Relaxed structures from a DFT study of In on Si's site in Si3N4 (P63/m)

They can include metastable forms and reference structures, such as a clean host or a free molecule. Learned potentials proposed many of the starting structures, and made any amorphous part.

A periodic cell (InN48Si35, charge -1), relaxed in DD-RSH-CAM:
84
Lattice="3.8028 -6.5866 5.8122 -7.6055 0 5.8122 -3.8028 -6.5866 -5.8122" pbc="T T T"
N -2.796 -8.749 -2.176
N -2.396 -4.587 -2.188
N -6.274 -6.437 -2.133
Si -4.021 -3.953 -2.113
N -1.164 -11.07 -0.993
Si -3.585 -9.283 -0.724
N -5.169 -8.565 -0.715
N -8.98 -6.822 -0.748
N -1.468 -6.755 -0.74
Si -6.197 -5.447 -0.714
Si -1.581 -5.037 -0.733
N -4.777 -4.459 -0.65
N -1.381 -1.952 -0.741
In -0.288 -10.491 0.729
N -7.595 -8.782 0.714
N -2.761 -8.78 0.729
N 0.036 -8.494 0.739
Si -6.008 -8.109 0.734
Si -8.973 -7.733 0.727
Si -1.4 -7.662 0.732
N -6.19 -6.388 0.745
N -2.387 -4.578 0.738
N -3.797 -2.197 0.728
Si -2.211 -1.505 0.721
Si -3.983 -3.916 0.757
Si -2.491 -12.056 2.235
Si -5.421 -11.668 2.172
N -3.847 -10.991 2.163
Si -3.591 -9.283 2.182
N -5.176 -8.56 2.185
N -8.974 -6.819 2.203
N -1.484 -6.756 2.203
Si -6.193 -5.439 2.192
Si 1.399 -5.406 2.169
Si -9.133 -5.089 2.185
Si -1.576 -5.041 2.194
N -7.549 -4.393 2.225
N -4.787 -4.432 2.189
N 0.014 -4.372 2.187
Si -7.389 -2.679 2.181
Si 0.214 -2.656 2.18
N -1.374 -1.958 2.179
N -1.158 -11.085 2.447
N -6.223 -11.219 3.631
Si -7.822 -10.52 3.573
N -7.599 -8.797 3.648
N -2.797 -8.755 3.63
N -0.022 -8.816 3.64
Si -6.011 -8.113 3.647
Si 1.563 -8.133 3.602
Si -1.389 -7.75 3.623
N -6.181 -6.383 3.644
N 1.309 -6.427 3.572
N -2.416 -4.596 3.641
Si -3.998 -3.912 3.623
N -6.583 -2.168 3.63
N -3.797 -2.214 3.607
Si -2.214 -1.542 3.646
Si -5.168 -1.17 3.622
Si -8.982 -7.753 3.651
N -3.749 -10.982 5.042
Si 1.315 -5.469 5.024
Si -5.333 -11.681 5.074
Si -3.588 -9.269 5.081
N -5.159 -8.546 5.092
N -1.419 -6.805 5.083
Si -6.205 -5.399 5.074
Si -1.611 -5.08 5.089
N -7.593 -4.37 5.091
N -4.815 -4.378 5.053
N -0.041 -4.404 5.09
Si -7.397 -2.652 5.082
N -6.024 -11.288 6.536
N -2.778 -8.776 6.537
Si -5.981 -8.018 6.534
Si -1.381 -7.755 6.532
N 1.39 -6.371 6.534
N -6.098 -6.298 6.521
N -2.45 -4.639 6.529
Si -4.011 -3.905 6.503
N -6.591 -2.15 6.537
N -4.811 -4.39 7.931
N -5.159 -8.544 7.981
N -1.411 -6.806 7.981

A periodic cell (InN48Si35, charge -2, net moment 1 μB), relaxed in DD-RSH-CAM:
84
Lattice="3.8028 -6.5866 5.8122 -7.6055 0 5.8122 -3.8028 -6.5866 -5.8122" pbc="T T T"
N -2.805 -8.741 -2.179
N -2.38 -4.583 -2.203
N -6.307 -6.42 -2.138
N -1.156 -11.097 -0.889
Si -3.601 -9.248 -0.717
N -5.195 -8.543 -0.727
N -8.971 -6.784 -0.736
N -1.456 -6.773 -0.733
Si -6.165 -5.428 -0.726
Si -1.587 -5.062 -0.738
N -4.748 -4.45 -0.701
N -1.385 -1.939 -0.731
In -0.163 -12.059 0.723
N -7.607 -8.765 0.714
N -2.824 -8.728 0.723
N 0.014 -8.65 0.738
Si -6.018 -8.091 0.733
Si -1.339 -7.769 0.727
Si -8.98 -7.715 0.733
N -6.178 -6.366 0.739
N -2.388 -4.58 0.728
Si -3.976 -3.912 0.725
N -3.808 -2.19 0.732
Si -2.231 -1.497 0.721
Si -2.537 -12.002 2.248
Si -5.451 -11.643 2.189
N -3.884 -10.952 2.178
Si -3.604 -9.242 2.169
N -5.198 -8.543 2.184
N -8.964 -6.788 2.202
N -1.469 -6.774 2.185
Si -6.168 -5.428 2.194
Si 1.397 -5.423 2.162
Si -1.582 -5.068 2.181
Si -9.071 -5.037 2.188
N -7.497 -4.361 2.244
N -4.77 -4.422 2.174
N 0.005 -4.377 2.184
Si 0.208 -2.664 2.181
Si -7.387 -2.642 2.187
N -1.384 -1.946 2.176
N -1.141 -11.108 2.351
Si -0.212 -10.529 3.599
N -7.612 -8.785 3.633
N -2.796 -8.735 3.618
Si 1.556 -8.124 3.602
Si -1.379 -7.742 3.608
N -6.174 -6.375 3.642
N 1.274 -6.419 3.58
N -2.433 -4.602 3.63
Si -4.006 -3.904 3.625
N -3.812 -2.202 3.609
N -6.586 -2.141 3.647
Si -2.233 -1.523 3.638
Si -5.175 -1.143 3.636
N -6.226 -11.2 3.662
Si -7.843 -10.507 3.674
N -0.022 -8.807 3.656
Si -6.024 -8.112 3.656
Si -8.983 -7.741 3.654
N -3.697 -10.948 5.026
Si 1.262 -5.425 5.008
Si -5.273 -11.62 5.08
Si -3.584 -9.23 5.075
N -5.157 -8.54 5.084
N -1.428 -6.79 5.079
Si -6.209 -5.415 5.092
Si -1.637 -5.068 5.088
N -7.599 -4.375 5.091
N -4.822 -4.374 5.064
N -0.08 -4.368 5.077
Si -7.402 -2.657 5.089
N -5.905 -11.143 6.541
N -2.777 -8.747 6.539
Si -6.069 -8.113 6.538
Si -1.381 -7.732 6.533
N 1.279 -6.359 6.538
N -6.106 -6.331 6.526
N -2.472 -4.627 6.537
Si -4.036 -3.891 6.536
N -6.571 -2.181 6.542
N -5.154 -8.53 7.996
N -1.424 -6.784 7.99
N -4.814 -4.39 7.981

A periodic cell (InN48Si35, charge -3), relaxed in DD-RSH-CAM:
84
Lattice="3.8028 -6.5866 5.8122 -7.6055 0 5.8122 -3.8028 -6.5866 -5.8122" pbc="T T T"
N -2.808 -8.729 -2.185
N -6.292 -6.418 -2.15
N -2.384 -4.584 -2.214
N -1.154 -11.092 -0.847
Si -3.599 -9.244 -0.722
N -5.196 -8.539 -0.724
N -8.935 -6.778 -0.735
N -1.462 -6.767 -0.739
Si -6.164 -5.423 -0.738
Si -1.593 -5.056 -0.749
N -4.745 -4.447 -0.713
N -1.402 -1.971 -0.737
In -0.085 -12.369 0.728
N -7.613 -8.758 0.717
N -2.833 -8.714 0.723
N 0.012 -8.63 0.736
Si -6.025 -8.085 0.734
Si -1.345 -7.762 0.722
Si -8.999 -7.704 0.736
N -6.168 -6.359 0.735
N -2.392 -4.586 0.725
Si -3.975 -3.903 0.713
N -3.798 -2.185 0.729
Si -2.213 -1.468 0.72
Si -2.527 -11.992 2.227
Si -5.453 -11.639 2.196
N -3.887 -10.945 2.181
Si -3.604 -9.243 2.17
N -5.198 -8.537 2.185
N -8.92 -6.781 2.207
N -1.476 -6.768 2.181
Si -6.171 -5.422 2.192
Si 1.402 -5.421 2.174
Si -1.581 -5.062 2.179
Si -9.08 -5.021 2.168
N -7.495 -4.351 2.249
N -4.768 -4.418 2.169
N 0.005 -4.377 2.188
Si 0.209 -2.663 2.175
Si -7.384 -2.635 2.186
N -1.402 -1.982 2.18
N -1.145 -11.093 2.314
Si -0.223 -10.534 3.561
N -7.612 -8.79 3.64
N -0.029 -8.805 3.648
N -2.8 -8.724 3.618
Si 1.551 -8.125 3.605
Si -8.976 -7.738 3.649
Si -1.381 -7.736 3.605
N -6.166 -6.371 3.644
N 1.279 -6.419 3.59
N -2.436 -4.602 3.63
Si -4.007 -3.9 3.624
N -3.815 -2.197 3.611
Si -2.231 -1.523 3.635
Si -5.176 -1.135 3.643
N -6.223 -11.193 3.67
Si -7.85 -10.519 3.715
Si -6.028 -8.11 3.655
N -6.585 -2.14 3.652
N -3.695 -10.942 5.023
Si 1.273 -5.414 5.027
Si -5.282 -11.604 5.1
Si -3.581 -9.228 5.077
N -5.153 -8.53 5.082
N -1.447 -6.788 5.075
Si -6.209 -5.412 5.096
Si -1.637 -5.064 5.091
N -7.602 -4.377 5.085
N -4.818 -4.375 5.066
N -0.083 -4.358 5.073
Si -7.403 -2.658 5.095
N -5.915 -11.099 6.542
N -2.769 -8.74 6.539
Si -6.068 -8.114 6.539
Si -1.365 -7.721 6.536
N 1.161 -6.358 6.536
N -6.1 -6.325 6.531
N -2.474 -4.621 6.54
Si -4.043 -3.883 6.548
N -6.529 -2.258 6.541
N -5.15 -8.519 7.998
N -1.445 -6.782 7.998
N -4.806 -4.396 7.998

A periodic cell (InN48Si35, net moment 1 μB), relaxed in DD-RSH-CAM:
84
Lattice="3.8028 -6.5866 5.8122 -7.6055 0 5.8122 -3.8028 -6.5866 -5.8122" pbc="T T T"
N -2.802 -8.746 -2.176
N -2.397 -4.595 -2.191
N -6.274 -6.438 -2.132
Si -4.021 -3.963 -2.121
N -1.181 -11.064 -0.992
Si -3.599 -9.289 -0.733
N -5.175 -8.567 -0.714
N -8.978 -6.822 -0.742
N -1.451 -6.756 -0.738
Si -6.193 -5.449 -0.714
Si -1.579 -5.024 -0.733
N -4.778 -4.45 -0.659
N -1.386 -1.956 -0.745
In -0.289 -10.593 0.727
N -7.593 -8.781 0.737
N -2.771 -8.785 0.73
N 0.036 -8.507 0.728
Si -6.008 -8.106 0.735
Si -8.973 -7.738 0.727
Si -1.485 -7.628 0.729
N -6.182 -6.386 0.746
N -2.389 -4.585 0.736
N -3.796 -2.199 0.703
Si -2.212 -1.505 0.72
Si -3.984 -3.915 0.752
Si -2.505 -12.065 2.238
Si -5.427 -11.673 2.173
N -3.853 -10.992 2.163
Si -3.602 -9.291 2.19
N -5.183 -8.561 2.191
N -8.969 -6.822 2.205
N -1.461 -6.759 2.196
Si -6.185 -5.436 2.188
Si 1.399 -5.393 2.177
Si -9.118 -5.091 2.189
Si -1.574 -5.029 2.193
N -7.542 -4.392 2.228
N -4.785 -4.426 2.186
N 0.015 -4.368 2.186
Si -7.373 -2.683 2.183
Si 0.209 -2.65 2.176
N -1.38 -1.961 2.177
N -1.173 -11.081 2.445
N -0.019 -8.815 3.54
N -6.225 -11.219 3.637
Si -7.82 -10.526 3.582
N -2.8 -8.751 3.628
Si -6.004 -8.099 3.647
Si 1.573 -8.122 3.605
Si -8.995 -7.752 3.649
Si -1.396 -7.75 3.623
N -6.176 -6.378 3.645
N 1.31 -6.424 3.57
N -2.42 -4.609 3.638
Si -3.998 -3.912 3.623
N -6.584 -2.161 3.631
N -3.797 -2.216 3.608
Si -2.217 -1.543 3.645
Si -5.165 -1.168 3.624
N -7.6 -8.792 3.745
N -3.743 -10.98 5.04
Si 1.3 -5.474 5.026
Si -5.321 -11.685 5.069
Si -3.572 -9.275 5.084
N -5.152 -8.542 5.091
N -1.411 -6.81 5.077
Si -6.202 -5.385 5.067
Si -1.616 -5.084 5.089
N -7.593 -4.368 5.093
N -4.813 -4.373 5.057
N -0.047 -4.406 5.09
Si -7.396 -2.648 5.08
N -6.002 -11.272 6.537
N -2.775 -8.772 6.538
Si -5.891 -7.982 6.534
Si -1.376 -7.753 6.532
N 1.393 -6.37 6.534
N -6.106 -6.293 6.522
N -2.454 -4.648 6.53
Si -4.007 -3.903 6.507
N -6.595 -2.145 6.536
N -4.81 -4.38 7.938
N -5.155 -8.542 7.981
N -1.406 -6.808 7.981

A periodic cell (InN48Si35, charge +1), relaxed in HSE06:
84
Lattice="3.8028 -6.5866 5.8122 -7.6055 0 5.8122 -3.8028 -6.5866 -5.8122" pbc="T T T"
N -2.804 -8.763 -2.171
N -2.412 -4.55 -2.202
Si -1.493 -7.67 -2.129
N -6.278 -6.444 -2.124
Si -4.042 -3.95 -2.114
N -1.194 -11.108 -0.926
N -1.593 -6.674 -0.755
N -1.405 -1.957 -0.753
Si -3.619 -9.314 -0.727
N -5.189 -8.58 -0.7
N -8.978 -6.817 -0.738
Si -6.194 -5.455 -0.709
Si -1.618 -4.954 -0.73
N -4.789 -4.444 -0.649
Si -1.489 -7.642 0.628
N -2.774 -8.794 0.723
Si -6.021 -8.099 0.745
Si -8.988 -7.729 0.735
N -3.804 -2.196 0.71
Si -2.22 -1.517 0.726
In -0.297 -10.554 0.778
N -7.607 -8.776 0.823
N -6.191 -6.385 0.756
N -2.404 -4.555 0.753
Si -4.003 -3.903 0.769
N -1.375 -6.805 2.118
Si -2.529 -12.075 2.244
Si -5.442 -11.671 2.172
N -3.872 -10.991 2.166
Si -3.598 -9.298 2.192
N -5.208 -8.568 2.211
N -8.954 -6.818 2.223
Si -6.202 -5.419 2.189
Si 1.385 -5.4 2.201
Si -9.13 -5.066 2.2
Si -1.572 -5.053 2.175
N -7.558 -4.378 2.23
N -4.806 -4.421 2.198
N 0.009 -4.372 2.191
Si -7.4 -2.668 2.164
Si 0.197 -2.656 2.171
N -1.385 -1.968 2.186
N -1.205 -11.067 2.456
N -0.024 -8.82 3.516
N -2.778 -8.751 3.606
Si 1.559 -8.133 3.586
Si -1.377 -7.752 3.59
N 1.306 -6.433 3.582
N -2.442 -4.66 3.622
Si -4.008 -3.926 3.635
N -3.81 -2.226 3.635
N -6.62 -2.131 3.617
Si -5.177 -1.168 3.624
N -6.229 -11.198 3.651
Si -7.836 -10.605 3.665
Si -5.914 -8.032 3.68
N -6.19 -6.35 3.658
Si -2.228 -1.551 3.651
N -7.603 -8.708 4.237
N -3.741 -10.98 5.041
Si -5.317 -11.679 5.085
Si -3.515 -9.282 5.074
N -5.055 -8.498 5.067
N -1.408 -6.82 5.059
Si 1.269 -5.504 5.053
Si -6.233 -5.361 5.091
Si -1.639 -5.103 5.084
N -4.831 -4.368 5.086
N -0.068 -4.421 5.091
N -7.614 -4.345 5.098
Si -7.41 -2.625 5.075
N -7.581 -8.557 5.805
Si -5.911 -7.997 6.443
N -6.025 -11.267 6.544
N -2.763 -8.773 6.541
Si -1.372 -7.745 6.53
N -6.152 -6.31 6.54
N -2.475 -4.656 6.531
Si -4.017 -3.899 6.534
N -6.605 -2.133 6.538
N 1.365 -6.387 6.554
N -5.224 -8.562 7.92
N -1.412 -6.799 7.985
N -4.819 -4.346 7.991

A periodic cell (InN48Si35, charge +1, net moment 2 μB), relaxed in DD-RSH-CAM:
84
Lattice="3.8028 -6.5866 5.8122 -7.6055 0 5.8122 -3.8028 -6.5866 -5.8122" pbc="T T T"
N -2.816 -8.747 -2.169
N -2.395 -4.588 -2.196
N -6.267 -6.45 -2.132
Si -4.013 -3.95 -2.127
N -1.195 -11.059 -0.984
N -8.994 -6.834 -0.752
Si -3.61 -9.285 -0.724
N -5.187 -8.568 -0.71
N -1.47 -6.754 -0.733
Si -6.135 -5.485 -0.727
Si -1.585 -5.023 -0.733
N -4.778 -4.441 -0.663
N -1.396 -1.944 -0.743
In -0.287 -10.579 0.726
N -7.608 -8.78 0.736
N -2.788 -8.783 0.742
N 0.022 -8.511 0.731
Si -6.027 -8.11 0.731
Si -8.989 -7.742 0.731
Si -1.497 -7.624 0.733
N -6.201 -6.379 0.738
N -2.394 -4.581 0.736
N -3.805 -2.197 0.704
Si -2.22 -1.503 0.724
Si -3.982 -3.912 0.757
Si -2.483 -12.077 2.249
Si -3.618 -9.254 2.201
N -5.201 -8.551 2.193
N -8.986 -6.821 2.203
N -1.47 -6.752 2.195
Si -6.185 -5.43 2.188
Si 1.383 -5.387 2.18
Si -9.123 -5.096 2.186
Si -1.582 -5.023 2.196
N -7.547 -4.389 2.179
N -4.788 -4.427 2.185
N 0.003 -4.361 2.197
Si -7.391 -2.677 2.181
Si 0.199 -2.647 2.178
N -1.39 -1.962 2.177
N -3.866 -10.992 2.309
N -1.17 -11.08 2.447
N -0.023 -8.807 3.544
N -6.266 -11.228 3.631
Si -7.857 -10.513 3.582
N -2.804 -8.728 3.627
Si -6.035 -8.087 3.644
Si 1.567 -8.111 3.607
Si -1.387 -7.732 3.62
N -6.196 -6.368 3.642
N 1.291 -6.415 3.577
N -2.422 -4.601 3.644
Si -4.003 -3.918 3.626
N -6.597 -2.17 3.626
N -3.807 -2.221 3.608
Si -2.224 -1.563 3.644
Si -5.178 -1.188 3.617
N -7.62 -8.786 3.741
Si -9.015 -7.747 3.654
N -3.763 -10.98 4.948
Si -5.4 -11.726 5.043
Si 1.289 -5.469 5.035
Si -3.592 -9.193 5.069
N -5.175 -8.525 5.089
N -1.418 -6.806 5.08
Si -6.214 -5.379 5.07
Si -1.627 -5.082 5.096
N -7.602 -4.362 5.081
N -4.818 -4.378 5.058
N -0.058 -4.402 5.143
Si -7.41 -2.644 5.082
N -5.98 -11.253 6.521
N -2.79 -8.78 6.528
Si -5.91 -7.967 6.541
Si -1.38 -7.755 6.527
N 1.373 -6.363 6.547
N -6.122 -6.285 6.525
N -2.458 -4.641 6.54
Si -4.022 -3.902 6.509
N -6.606 -2.146 6.536
N -4.829 -4.373 7.938
N -5.165 -8.53 7.979
N -1.422 -6.815 7.98
Si -1.664 -5.106 7.994
